Relaxed structures from a DFT study of Ce on Mg's site in MgO (Fm-3m)

They can include metastable forms and reference structures, such as a clean host or a free molecule. Learned potentials proposed many of the starting structures, and made any amorphous part.

A periodic cell (CeMg38O39, charge +2), relaxed in r2SCAN:
78
Lattice="-6.306 4.204 6.306 -6.306 -6.306 4.204 6.306 4.204 6.306" pbc="T T T"
O -2.09 -2.089 2.084
Mg -2.188 0.001 2.181
O 0.001 0.002 2.193
Mg -4.115 -4.123 4.196
O -4.196 -2.091 4.192
Mg -2.094 -2.092 4.204
Mg -4.21 -0.007 4.212
O -2.107 0.006 4.213
Mg 0.001 0.009 4.249
O -4.214 2.113 4.215
Mg -2.092 2.102 4.208
O 0.001 2.107 4.209
Mg 2.094 2.102 4.208
O -4.214 -4.219 6.286
O -6.305 -2.098 6.298
Mg -4.21 -2.099 6.289
O -2.107 -2.112 6.289
Mg -6.305 -0.051 6.313
O -4.196 -0.015 6.309
Mg -2.095 -0.014 6.297
O 0.001 -0.005 6.295
O -6.304 2.007 6.306
Mg -4.115 2.017 6.305
O -2.085 2.092 6.307
Mg 0.001 2.109 6.292
O 2.087 2.092 6.307
Ce -6.305 4.203 6.307
Mg -6.305 -4.123 6.382
Mg -2.19 -2.108 8.32
Mg 0.001 0.08 8.319
O -8.391 -2.11 8.395
Mg -6.305 -2.094 8.412
O -4.219 -2.109 8.395
Mg -8.398 -0.01 8.405
O -6.305 -0.011 8.411
Mg -4.212 -0.01 8.405
O -2.09 -0.017 8.417
O -4.213 2.115 8.39
Mg -2.092 2.108 8.401
O 0.001 2.11 8.397
Mg 2.094 2.108 8.402
O -2.086 4.208 8.412
Mg 0.001 4.193 8.395
O 2.088 4.207 8.412
Mg -6.304 2.02 8.487
Mg -4.116 4.206 8.487
Mg 0.001 6.219 10.425
O -10.412 -2.104 10.505
Mg -8.35 -2.104 10.505
O -6.305 -2.103 10.505
Mg -4.26 -2.104 10.505
O -2.199 -2.104 10.505
O -8.391 0.006 10.5
Mg -6.305 -0.01 10.515
O -4.219 0.006 10.499
Mg -2.189 0.082 10.502
O 0.001 0.092 10.501
O -6.305 2.104 10.512
Mg -4.21 2.113 10.51
O -2.108 2.114 10.498
Mg 0.001 2.149 10.495
O -4.196 4.21 10.519
Mg -2.094 4.198 10.518
O 0.001 4.196 10.509
O -2.089 6.317 10.521
Mg -8.398 -0.004 12.6
O -6.305 -0.008 12.598
Mg -4.212 -0.004 12.599
O -2.09 -0.016 12.592
Mg -6.305 2.089 12.558
O -4.197 2.092 12.595
Mg -2.095 2.105 12.595
Mg -4.21 4.19 12.603
O -2.108 4.189 12.615
Mg -2.189 6.221 12.611
O -6.305 2.096 14.616
Mg -4.114 2.096 14.626
O -4.214 4.186 14.723

A periodic cell (CeMg38O39), relaxed in r2SCAN:
78
Lattice="-6.306 4.204 6.306 -6.306 -6.306 4.204 6.306 4.204 6.306" pbc="T T T"
O -2.102 -2.101 2.096
Mg -2.167 0 2.161
O 0.003 0.004 2.269
Mg -4.136 -4.144 4.197
O -4.191 -2.085 4.193
Mg -2.097 -2.092 4.202
Mg -4.206 -0.004 4.211
O -2.114 0.004 4.219
Mg 0.002 0.011 4.247
O -4.201 2.101 4.202
Mg -2.093 2.101 4.205
O 0.001 2.12 4.215
Mg 2.096 2.103 4.207
O -4.202 -4.207 6.299
O -6.306 -2.089 6.306
Mg -4.206 -2.102 6.29
O -2.114 -2.11 6.283
Mg -6.305 -0.049 6.315
O -4.19 -0.021 6.308
Mg -2.097 -0.014 6.3
O 0.001 0.003 6.287
O -6.303 1.93 6.306
Mg -4.136 2.037 6.303
O -2.079 2.085 6.304
Mg 0.001 2.103 6.294
O 2.081 2.083 6.305
Mg -6.303 -4.142 6.36
Mg -2.167 -2.106 8.342
Mg -0.001 0.057 8.339
O -8.385 -2.107 8.387
Mg -6.305 -2.096 8.406
O -4.226 -2.106 8.387
Mg -8.4 -0.009 8.406
O -6.305 -0.017 8.423
Mg -4.211 -0.007 8.405
O -2.102 -0.004 8.404
O -4.207 2.108 8.399
Mg -2.095 2.108 8.401
O 0 2.116 8.384
Mg 2.095 2.106 8.402
O -2.079 4.206 8.421
Mg 0.001 4.194 8.401
O 2.082 4.204 8.419
Mg -6.307 2.042 8.469
Mg -4.136 4.208 8.467
Mg 0.003 6.24 10.447
O -10.332 -2.104 10.505
Mg -8.351 -2.104 10.506
O -6.305 -2.104 10.506
Mg -4.259 -2.104 10.506
O -2.278 -2.106 10.501
O -8.385 0.014 10.503
Mg -6.305 -0.005 10.513
O -4.224 0.015 10.502
Mg -2.167 0.061 10.5
O -0.001 0.169 10.499
O -6.304 2.095 10.521
Mg -4.207 2.113 10.507
O -2.115 2.12 10.498
Mg 0.001 2.147 10.492
O -4.189 4.21 10.525
Mg -2.097 4.202 10.518
O 0.001 4.187 10.501
O -2.097 6.308 10.513
Mg -8.399 -0.003 12.603
O -6.305 -0.022 12.592
Mg -4.209 -0.005 12.6
O -2.097 -0.007 12.599
Mg -6.305 2.086 12.561
O -4.189 2.093 12.588
Mg -2.097 2.101 12.595
Mg -4.207 4.19 12.607
O -2.114 4.183 12.615
Mg -2.168 6.243 12.613
Ce 0.001 8.407 12.609
O -6.306 2.093 14.54
Mg -4.137 2.094 14.647
O -4.207 4.194 14.714

A periodic cell (CeMg38O39, atomic moments summing to 1.5 μB), relaxed in r2SCAN:
78
Lattice="-6.306 4.204 6.306 -6.306 -6.306 4.204 6.306 4.204 6.306" pbc="T T T"
O -2.097 -2.096 2.092
Mg -2.172 0.002 2.165
O 0.001 0.008 2.268
Mg -4.132 -4.139 4.195
O -4.189 -2.085 4.192
Mg -2.096 -2.091 4.202
Mg -4.207 -0.005 4.212
O -2.115 0.006 4.219
Mg 0.001 0.012 4.248
O -4.206 2.104 4.207
Mg -2.093 2.103 4.207
O 0.001 2.121 4.216
Mg 2.095 2.102 4.207
O -4.206 -4.21 6.294
O -6.305 -2.088 6.306
Mg -4.207 -2.101 6.289
O -2.115 -2.112 6.283
Mg -6.305 -0.05 6.315
O -4.189 -0.021 6.309
Mg -2.096 -0.015 6.3
O 0.001 0.002 6.288
O -6.305 1.932 6.303
Mg -4.132 2.033 6.305
O -2.079 2.084 6.306
Mg 0.001 2.103 6.294
O 2.081 2.084 6.305
O 4.032 4.2 6.3
Mg -6.305 -4.136 6.366
Mg -2.171 -2.109 8.337
Mg 0.001 0.06 8.337
O -8.385 -2.107 8.387
Mg -6.305 -2.095 8.407
O -4.225 -2.108 8.387
Mg -8.399 -0.009 8.405
O -6.305 -0.016 8.423
Mg -4.211 -0.009 8.405
O -2.097 -0.01 8.409
O -4.207 2.107 8.399
Mg -2.093 2.107 8.402
O 0.001 2.115 8.384
Mg 2.095 2.107 8.402
O -2.079 4.205 8.42
Mg 0.001 4.193 8.4
O 2.081 4.205 8.42
Mg -6.305 2.038 8.47
Mg -4.132 4.206 8.47
Mg 0.001 6.234 10.442
Ce -12.61 -2.101 10.509
O -10.336 -2.103 10.504
Mg -8.352 -2.104 10.505
O -6.305 -2.104 10.506
Mg -4.258 -2.104 10.506
O -8.384 0.015 10.502
Mg -6.305 -0.005 10.514
O -4.225 0.014 10.502
Mg -2.172 0.065 10.502
O 0 0.166 10.503
O -6.305 2.096 10.519
Mg -4.208 2.113 10.508
O -2.115 2.12 10.498
Mg 0.001 2.147 10.492
O -4.189 4.21 10.525
Mg -2.097 4.2 10.518
O 0.001 4.186 10.5
O -2.098 6.308 10.512
Mg -8.399 -0.004 12.6
O -6.305 -0.023 12.591
Mg -4.211 -0.004 12.601
O -2.099 -0.006 12.601
Mg -6.305 2.086 12.559
O -4.189 2.093 12.589
Mg -2.097 2.103 12.595
Mg -4.207 4.19 12.605
O -2.115 4.183 12.615
Mg -2.172 6.237 12.611
O -6.305 2.089 14.541
Mg -4.132 2.096 14.643
O -4.207 4.194 14.714

A periodic cell (CeMg38O39, charge -2), relaxed in r2SCAN:
78
Lattice="-6.306 4.204 6.306 -6.306 -6.306 4.204 6.306 4.204 6.306" pbc="T T T"
O -2.049 -2.057 2.092
Mg -2.119 0.01 2.13
O 0.028 0.022 2.279
Mg -4.173 -4.189 4.098
O -4.204 -2.096 4.177
Mg -2.105 -2.104 4.185
Mg -4.192 -0.01 4.204
O -2.105 -0.004 4.216
Mg 0.001 0.004 4.248
O -4.201 2.091 4.205
Mg -2.111 2.104 4.216
O -0.002 2.119 4.224
Mg 2.098 2.103 4.195
O -2.139 -2.118 6.247
O -4.198 -4.208 6.296
O -6.304 -2.072 6.34
Mg -4.21 -2.12 6.27
Mg -6.288 -0.046 6.305
O -4.18 -0.034 6.303
Mg -2.08 -0.029 6.309
O 0.02 -0.019 6.296
O -6.276 1.921 6.29
Mg -4.137 2.021 6.314
O -2.046 2.049 6.306
Mg 0.014 2.084 6.302
O 2.088 2.128 6.259
Mg -2.039 4.18 6.317
O 0.006 4.193 6.298
Mg -6.311 -4.153 6.374
O -3.96 4.017 6.48
Mg -2.176 -2.12 8.341
O -8.391 -2.1 8.404
Mg -6.306 -2.098 8.409
O -4.231 -2.101 8.378
Mg -8.358 0.018 8.376
O -6.294 -0.011 8.422
Mg -4.203 -0.011 8.406
O -2.099 -0.007 8.401
Mg 0.098 0.015 8.379
Mg -6.291 2.082 8.435
O -4.206 2.064 8.441
Mg -2.086 2.085 8.407
O 0.016 2.102 8.395
Mg 2.131 2.14 8.373
O -2.049 4.191 8.443
Mg 0.012 4.183 8.399
O 2.095 4.204 8.411
Mg -4.137 4.194 8.473
Mg -0.006 6.222 10.449
Mg -4.25 -2.098 10.495
O -2.28 -2.082 10.491
O -8.39 -0.008 10.49
Mg -6.307 -0.009 10.505
O -4.232 0.01 10.513
Mg -2.175 0.051 10.514
O -6.307 2.087 10.515
Mg -4.212 2.103 10.514
O -2.142 2.134 10.506
Mg -0.011 2.144 10.508
O -4.192 4.202 10.525
Mg -2.091 4.196 10.512
O 0.017 4.176 10.491
O -2.134 6.266 10.509
O -0.179 0.227 10.69
O -6.303 -0.056 12.561
Mg -8.41 -0.014 12.592
Mg -4.213 0 12.623
O -2.136 -0.005 12.647
Mg -6.319 2.067 12.554
O -4.202 2.099 12.6
Mg -2.102 2.1 12.607
Mg -4.17 4.216 12.574
O -2.062 4.185 12.573
Mg -2.128 6.275 12.604
O -6.492 1.899 14.47
O -4.013 4.382 14.534
Mg -4.174 2.184 14.689
Ce -6.224 2.179 16.722

A periodic cell (CeMg38O39, charge -2, atomic moments summing to 1.6 μB), relaxed in r2SCAN:
78
Lattice="-6.306 4.204 6.306 -6.306 -6.306 4.204 6.306 4.204 6.306" pbc="T T T"
O -2.117 -2.11 2.104
Mg -2.13 0.009 2.124
O 0.006 -0.144 2.363
Mg -4.183 -4.18 4.204
O -4.186 -2.077 4.194
Mg -2.107 -2.096 4.199
Mg -4.2 0.002 4.21
O -2.116 0.001 4.218
O -4.186 2.082 4.188
Mg -2.095 2.098 4.2
O -0.001 2.11 4.19
Mg 2.094 2.099 4.201
Mg 0.002 -0.003 4.265
Mg -6.302 -4.231 6.267
O -4.183 -4.186 6.316
O -6.306 -2.118 6.293
Mg -4.2 -2.108 6.292
O -2.118 -2.107 6.282
Mg -6.304 -0.084 6.329
O -4.185 -0.029 6.307
Mg -2.106 -0.009 6.302
O 0.001 0.039 6.269
Mg -4.181 2.073 6.301
O -2.076 2.08 6.298
Mg 0.002 2.107 6.284
O 2.08 2.078 6.3
O 0 4.202 6.302
Mg 2.03 4.201 6.302
O 3.952 4.199 6.297
O -6.306 1.829 6.452
Mg 0.001 0.066 8.336
O -8.38 -2.109 8.384
Mg -6.302 -2.118 8.388
O -4.226 -2.108 8.382
Mg -2.122 -2.116 8.38
Mg -8.405 -0.013 8.407
Mg -4.203 -0.012 8.408
O -2.117 0.005 8.396
O -4.186 2.093 8.411
Mg -2.1 2.109 8.399
Mg 2.101 2.112 8.4
O 0 2.152 8.352
Mg -4.179 4.214 8.429
O -2.079 4.206 8.425
Mg -0.002 4.215 8.42
O 2.075 4.208 8.424
O -6.304 -0.055 8.454
Mg -6.304 2.03 8.471
O 0.004 0.27 10.355
O -10.259 -2.1 10.511
Mg -8.336 -2.103 10.506
O -8.383 0.02 10.508
Mg -6.306 -0.009 10.522
O -4.228 0.018 10.509
Mg -2.123 0.026 10.506
O -6.305 2.06 10.538
Mg -4.198 2.107 10.505
O -2.118 2.127 10.5
Mg 0.001 2.183 10.477
O -4.186 4.204 10.525
Mg -2.102 4.207 10.516
O 0.001 4.216 10.514
O -2.123 6.283 10.49
Mg -0.003 6.33 10.541
Mg -6.305 2.101 12.542
Mg -8.398 0 12.606
O -6.304 -0.012 12.617
Mg -4.21 0.001 12.608
O -2.12 0.018 12.621
O -4.188 2.098 12.587
Mg -2.104 2.097 12.597
Mg -4.198 4.194 12.608
O -2.118 4.176 12.613
Mg -2.119 6.279 12.603
O -6.305 2.242 14.444
Mg -4.175 2.089 14.682
O -4.185 4.209 14.704
Ce -6.308 2.1 16.809

A periodic cell (CeMg38O39, charge +1, atomic moments summing to 0.9 μB), relaxed in r2SCAN:
78
Lattice="-6.306 4.204 6.306 -6.306 -6.306 4.204 6.306 4.204 6.306" pbc="T T T"
O -2.095 -2.094 2.089
Mg -2.175 0.002 2.167
O 0.001 0.003 2.258
Mg -4.129 -4.137 4.196
O -4.189 -2.086 4.192
Mg -2.096 -2.091 4.202
Mg -4.208 -0.005 4.212
O -2.114 0.006 4.217
Mg 0.001 0.011 4.248
O -4.208 2.108 4.209
Mg -2.092 2.102 4.207
O 0.001 2.118 4.214
Mg 2.094 2.102 4.207
O -4.209 -4.214 6.292
O -6.305 -2.092 6.305
Mg -4.208 -2.101 6.289
O -2.114 -2.112 6.284
Mg -6.305 -0.051 6.314
O -4.19 -0.02 6.309
Mg -2.096 -0.014 6.299
O 0.001 0.002 6.289
O -6.305 1.939 6.306
Mg -4.129 2.031 6.305
O -2.08 2.084 6.306
Mg 0.001 2.105 6.293
O 2.082 2.084 6.306
Mg -6.305 -4.136 6.367
Mg -2.175 -2.108 8.334
Mg 0.001 0.064 8.333
O -8.386 -2.109 8.388
Mg -6.305 -2.096 8.408
O -4.224 -2.109 8.388
Mg -8.398 -0.009 8.405
O -6.305 -0.016 8.421
Mg -4.212 -0.009 8.405
O -2.096 -0.012 8.412
O -4.208 2.11 8.396
Mg -2.092 2.108 8.402
O 0.001 2.115 8.386
Mg 2.095 2.108 8.402
O -2.08 4.207 8.42
Mg 0.001 4.194 8.399
O 2.083 4.207 8.42
Mg -6.305 2.034 8.473
Mg -4.129 4.206 8.473
Mg 0.001 6.234 10.44
O -10.343 -2.104 10.505
Mg -8.35 -2.104 10.506
O -6.305 -2.104 10.506
Mg -4.26 -2.104 10.506
O -2.267 -2.104 10.505
O -8.386 0.014 10.501
Mg -6.305 -0.006 10.514
O -4.224 0.014 10.501
Mg -2.175 0.067 10.502
O 0.001 0.158 10.501
O -6.305 2.096 10.518
Mg -4.208 2.113 10.508
O -2.114 2.118 10.498
Mg 0.001 2.149 10.493
O -4.189 4.21 10.523
Mg -2.096 4.199 10.518
O 0.001 4.19 10.502
O -2.095 6.312 10.515
Mg -8.398 -0.003 12.6
O -6.305 -0.019 12.593
Mg -4.212 -0.004 12.6
O -2.095 -0.01 12.598
Mg -6.305 2.088 12.558
O -4.189 2.092 12.59
Mg -2.096 2.103 12.595
Mg -4.208 4.19 12.605
O -2.114 4.185 12.615
Mg -2.175 6.235 12.611
Ce 0.001 8.406 12.609
O -6.305 2.095 14.549
Mg -4.129 2.096 14.64
O -4.208 4.192 14.718

A periodic cell (CeMg79O80, charge +2), relaxed in r2SCAN:
160
Lattice="-4.204 8.408 8.408 -8.408 8.408 -4.204 -4.204 -8.408 8.408" pbc="T T T"
O -4.204 4.204 -2.102
O -6.323 6.32 -2.117
Mg -8.409 6.215 -2.013
O -8.41 8.408 -2.009
O -4.219 2.107 -0.002
Mg -2.191 2.193 -0.001
Mg -8.409 4.186 0.019
O -6.312 4.208 -0.002
Mg -4.223 4.222 0
Mg -10.518 6.301 0.018
O -8.411 6.301 0.015
Mg -6.303 6.301 0.019
O -10.515 8.408 0.012
Mg -10.518 10.514 0.018
Mg -8.412 8.408 0.064
Mg -6.306 0 2.102
O -4.218 0 2.104
O -10.525 2.088 2.119
Mg -8.389 2.107 2.1
O -6.306 2.104 2.103
Mg -4.223 2.107 2.105
O -2.087 2.088 2.086
Mg -10.504 4.224 2.099
O -8.41 4.2 2.108
Mg -6.306 4.204 2.103
O -4.202 4.2 2.096
O -10.509 6.308 2.104
Mg -8.409 6.302 2.111
O -6.306 6.304 2.102
Mg -10.52 8.408 2.111
O -8.41 8.408 2.109
Mg -6.306 8.408 2.102
O -10.509 10.508 2.104
Mg -8.409 10.513 2.111
Mg -10.503 12.592 2.099
Mg -2.192 0 2.189
O -2.102 -4.204 4.204
Mg -6.297 -2.106 4.205
O -4.2 -2.099 4.198
O -10.415 0 4.206
Mg -8.343 0 4.208
O -6.298 0 4.206
Mg -4.221 0 4.222
O -8.393 2.107 4.207
Mg -6.297 2.105 4.206
O -4.2 2.098 4.198
Mg -10.421 2.193 4.205
O -10.505 4.22 4.206
Mg -8.389 4.222 4.205
O -6.3 4.208 4.207
Mg -4.203 4.186 4.186
O -2.102 4.204 4.204
Mg -10.508 6.318 4.204
O -8.401 6.309 4.208
Mg -6.309 6.301 4.185
O -4.201 6.3 4.189
O -10.511 8.408 4.203
Mg -8.426 8.408 4.187
O -6.307 8.408 4.19
Mg -10.508 10.498 4.204
O -8.401 10.507 4.208
O -10.505 12.596 4.206
Mg -4.203 6.214 6.217
Mg -6.394 8.408 6.216
Mg -6.31 -4.184 6.3
O -4.202 -4.188 6.301
Mg -8.39 -2.107 6.314
O -6.304 -2.1 6.306
Mg -4.204 -2.091 6.305
O -8.396 0 6.311
Mg -6.297 0 6.316
O -4.205 0 6.307
O -10.527 2.087 6.291
Mg -8.39 2.106 6.314
O -6.304 2.1 6.306
Mg -4.204 2.09 6.305
O -12.614 4.22 6.311
Mg -10.507 4.223 6.313
O -8.408 4.204 6.306
Mg -6.31 4.184 6.3
O -4.202 4.187 6.301
Mg -12.612 6.318 6.308
O -10.512 6.308 6.307
Mg -8.426 6.301 6.299
O -6.289 6.32 6.322
O -12.61 8.408 6.306
Mg -10.519 8.408 6.297
O -8.421 8.408 6.302
Mg -12.612 10.498 6.308
O -10.512 10.508 6.307
Mg -8.426 10.515 6.299
O -12.614 12.596 6.312
Mg -10.506 12.592 6.313
Mg -10.423 0 6.396
Mg -12.613 2.192 6.395
O -4.204 -6.211 8.408
O -6.311 -4.188 8.407
Mg -4.204 -4.137 8.408
O -8.415 -2.099 8.404
Mg -6.308 -2.09 8.409
O -4.204 -2.092 8.408
O -10.509 0 8.422
Mg -8.39 0 8.425
O -6.306 0 8.41
Mg -4.204 0 8.408
O -12.615 2.107 8.423
Mg -10.507 2.107 8.427
O -8.415 2.099 8.404
Mg -6.308 2.09 8.409
O -4.204 2.092 8.408
Mg -4.204 4.136 8.409
Mg -12.613 4.221 8.427
O -10.516 4.2 8.406
Mg -8.427 4.186 8.408
O -6.311 4.188 8.407
Mg -6.395 6.215 8.408
O -4.204 6.21 8.409
O -12.616 6.309 8.415
Mg -10.519 6.302 8.407
O -8.423 6.301 8.406
Mg -12.595 8.408 8.39
O -10.518 8.408 8.407
Mg -8.473 8.408 8.405
O -6.401 8.408 8.407
Ce -4.204 8.407 8.406
O -12.616 10.507 8.415
Mg -10.519 10.513 8.407
Mg -14.624 8.408 10.422
Mg -6.313 -4.184 10.514
Mg -8.407 -2.106 10.502
O -6.307 -2.1 10.508
O -8.406 0 10.502
Mg -6.296 0 10.501
O -10.51 2.104 10.51
Mg -8.407 2.106 10.501
O -6.307 2.1 10.508
O -12.614 4.208 10.516
Mg -10.51 4.204 10.51
O -8.406 4.208 10.504
Mg -6.313 4.184 10.514
O -14.729 6.32 10.527
Mg -12.593 6.301 10.508
O -10.51 6.304 10.511
Mg -8.427 6.301 10.513
O -6.291 6.32 10.494
O -12.598 8.408 10.509
Mg -8.404 0 12.546
Mg -6.298 -2.107 12.594
O -6.301 0 12.6
Mg -10.513 2.107 12.593
O -8.405 2.107 12.597
Mg -6.298 2.106 12.594
Mg -12.593 4.186 12.613
O -10.504 4.2 12.615
Mg -8.407 4.222 12.594
Mg -14.625 6.215 12.614
O -12.597 6.3 12.615
O -8.406 0 14.617
Mg -8.407 2.193 14.625
O -10.494 2.088 14.729

A periodic cell (CeMg79O80, charge +1, atomic moments summing to 0.9 μB), relaxed in r2SCAN:
160
Lattice="-4.204 8.408 8.408 -8.408 8.408 -4.204 -4.204 -8.408 8.408" pbc="T T T"
Ce -8.408 8.408 -4.202
O -4.204 4.204 -2.102
O -6.313 6.311 -2.107
Mg -8.409 6.232 -2.03
O -8.41 8.408 -1.938
O -4.225 2.118 -0.003
Mg -2.175 2.177 -0.001
Mg -8.409 4.189 0.017
O -6.311 4.208 -0.001
Mg -4.221 4.219 -0.002
Mg -10.516 6.303 0.015
O -8.411 6.291 0.021
Mg -6.306 6.303 0.016
Mg -10.516 10.513 0.015
Mg -8.413 8.408 0.061
Mg -6.306 0 2.102
O -4.224 0 2.113
O -10.515 2.097 2.109
Mg -8.392 2.106 2.101
O -6.306 2.104 2.102
Mg -4.22 2.106 2.102
O -2.097 2.097 2.095
Mg -10.505 4.22 2.099
O -8.409 4.2 2.107
Mg -6.306 4.204 2.102
O -4.203 4.2 2.096
O -10.511 6.31 2.106
Mg -8.409 6.3 2.108
O -6.306 6.304 2.102
Mg -10.52 8.408 2.108
O -8.413 8.408 2.107
Mg -6.306 8.408 2.102
O -10.511 10.507 2.106
Mg -8.409 10.516 2.109
Mg -10.505 12.596 2.1
Mg -2.176 0 2.174
O -2.102 -4.204 4.204
Mg -6.299 -2.108 4.205
O -4.203 -2.098 4.198
O -10.345 0 4.205
Mg -8.346 0 4.209
O -6.3 0 4.208
Mg -4.221 0 4.218
O -2.121 0 4.223
O -8.387 2.117 4.207
Mg -6.299 2.108 4.205
O -4.203 2.099 4.198
Mg -10.437 2.177 4.205
O -10.494 4.226 4.205
Mg -8.391 4.219 4.205
O -6.3 4.208 4.204
Mg -4.202 4.189 4.187
O -2.102 4.204 4.204
Mg -10.506 6.315 4.203
O -8.402 6.31 4.205
Mg -6.306 6.303 4.188
O -4.201 6.291 4.183
O -10.513 8.408 4.199
Mg -8.422 8.408 4.187
O -6.317 8.408 4.183
Mg -10.506 10.502 4.204
O -8.402 10.507 4.205
O -10.494 12.59 4.205
Mg -4.202 6.231 6.233
Mg -6.378 8.408 6.232
Mg -6.308 -4.188 6.301
O -4.202 -4.181 6.29
Mg -8.393 -2.105 6.312
O -6.302 -2.099 6.306
Mg -4.204 -2.093 6.302
O -8.389 0 6.325
Mg -6.3 0 6.316
O -4.209 0 6.309
O -10.517 2.097 6.301
Mg -8.393 2.105 6.312
O -6.302 2.099 6.306
Mg -4.204 2.094 6.302
O -12.614 4.226 6.322
Mg -10.508 4.22 6.31
O -8.408 4.204 6.306
Mg -6.308 4.189 6.302
O -4.202 4.182 6.29
Mg -12.612 6.314 6.31
O -10.514 6.309 6.305
Mg -8.423 6.303 6.3
O -6.299 6.312 6.311
O -12.607 8.408 6.303
Mg -10.516 8.408 6.296
O -8.427 8.408 6.287
Mg -12.612 10.502 6.31
O -10.514 10.507 6.305
Mg -8.423 10.513 6.3
O -12.613 12.59 6.322
Mg -10.508 12.596 6.31
Mg -10.439 0 6.38
Mg -12.613 2.176 6.378
O -4.204 -6.141 8.407
O -6.322 -4.181 8.406
Mg -4.204 -4.14 8.408
O -8.414 -2.098 8.407
Mg -6.31 -2.093 8.408
O -4.204 -2.09 8.408
O -10.499 0 8.429
Mg -8.394 0 8.425
O -6.303 0 8.412
Mg -4.204 0 8.408
O -12.615 2.117 8.429
Mg -10.51 2.106 8.424
O -8.414 2.099 8.407
Mg -6.31 2.094 8.408
O -4.204 2.09 8.408
Mg -4.204 4.14 8.408
Mg -12.613 4.219 8.425
O -10.515 4.2 8.407
Mg -8.425 4.189 8.407
O -6.322 4.182 8.406
O -4.204 6.141 8.408
Mg -6.378 6.232 8.407
O -12.613 6.309 8.414
Mg -10.517 6.3 8.407
O -8.429 6.291 8.405
O -14.695 8.408 8.388
Mg -12.595 8.408 8.394
O -10.516 8.408 8.403
Mg -8.47 8.408 8.403
O -6.471 8.408 8.406
O -12.613 10.507 8.414
Mg -10.517 10.516 8.407
Mg -14.639 8.408 10.438
Mg -6.311 -4.188 10.512
Mg -8.407 -2.108 10.503
O -6.305 -2.099 10.506
O -8.403 0 10.504
Mg -6.296 0 10.504
O -10.51 2.104 10.51
Mg -8.407 2.108 10.503
O -6.305 2.099 10.506
O -12.612 4.208 10.515
Mg -10.51 4.204 10.51
O -8.407 4.208 10.504
Mg -6.31 4.188 10.512
O -14.719 6.312 10.517
Mg -12.596 6.302 10.509
O -10.51 6.304 10.51
Mg -8.424 6.303 10.51
O -6.301 6.311 10.503
O -12.591 8.408 10.499
Mg -8.402 0 12.55
Mg -6.3 -2.105 12.597
Mg -10.51 2.106 12.596
O -8.405 2.117 12.591
Mg -6.3 2.105 12.597
Mg -12.595 4.189 12.613
O -10.504 4.2 12.612
Mg -8.407 4.219 12.595
Mg -14.641 6.231 12.613
O -12.591 6.29 12.615
O -8.406 0 14.549
Mg -8.407 2.177 14.641
O -10.503 2.097 14.719

A periodic cell (CeMg38O39, charge +2), relaxed in HSE06:
78
Lattice="-6.306 4.204 6.306 -6.306 -6.306 4.204 6.306 4.204 6.306" pbc="T T T"
O -2.091 -2.09 2.085
Mg -2.186 0.001 2.18
O 0.001 -0.002 2.176
Mg -4.118 -4.124 4.197
O -4.197 -2.092 4.194
Mg -2.095 -2.093 4.205
Mg -4.209 -0.007 4.21
O -2.107 0.004 4.211
Mg 0.001 0.006 4.246
O -4.213 2.113 4.213
Mg -2.093 2.101 4.208
O 0.001 2.105 4.209
Mg 2.095 2.101 4.208
O -4.213 -4.218 6.288
O -6.305 -2.102 6.3
Mg -4.209 -2.099 6.291
O -2.106 -2.109 6.29
Mg -6.305 -0.049 6.309
O -4.197 -0.014 6.307
Mg -2.095 -0.012 6.297
O 0.001 -0.003 6.299
O -6.305 2.02 6.301
Mg -4.118 2.018 6.305
O -2.088 2.094 6.308
Mg 0.001 2.111 6.293
O 2.09 2.094 6.308
Ce -6.305 4.203 6.306
O 4.125 4.202 6.301
Mg -6.305 -4.127 6.384
Mg -2.187 -2.107 8.321
Mg 0.001 0.081 8.324
O -8.394 -2.11 8.397
Mg -6.305 -2.095 8.414
O -4.216 -2.11 8.397
Mg -8.399 -0.01 8.404
O -6.305 -0.012 8.408
Mg -4.211 -0.01 8.404
O -2.091 -0.015 8.416
O -4.213 2.113 8.392
Mg -2.093 2.108 8.403
O 0.001 2.11 8.399
Mg 2.095 2.108 8.403
O -2.088 4.208 8.41
Mg 0.001 4.193 8.393
O 2.09 4.208 8.41
Mg -6.305 2.018 8.482
Mg -4.118 4.205 8.486
Mg 0.001 6.224 10.423
O -10.429 -2.104 10.505
Mg -8.357 -2.104 10.506
O -6.305 -2.104 10.506
Mg -4.253 -2.104 10.506
O -8.394 0.005 10.499
Mg -6.305 -0.012 10.514
O -4.216 0.005 10.5
Mg -2.186 0.08 10.503
O 0.001 0.077 10.505
O -6.305 2.101 10.507
Mg -4.209 2.111 10.511
O -2.107 2.112 10.5
Mg 0.001 2.147 10.498
O -4.197 4.208 10.517
Mg -2.095 4.197 10.516
O 0.001 4.2 10.507
O -2.091 6.316 10.519
Mg -8.399 -0.003 12.599
O -6.305 -0.006 12.597
Mg -4.211 -0.002 12.599
O -2.091 -0.014 12.594
Mg -6.305 2.092 12.559
O -4.197 2.095 12.596
Mg -2.095 2.105 12.597
Mg -4.209 4.192 12.602
O -2.107 4.19 12.613
Mg -2.186 6.222 12.611
O -6.305 2.099 14.629
Mg -4.117 2.097 14.627
O -4.213 4.189 14.722
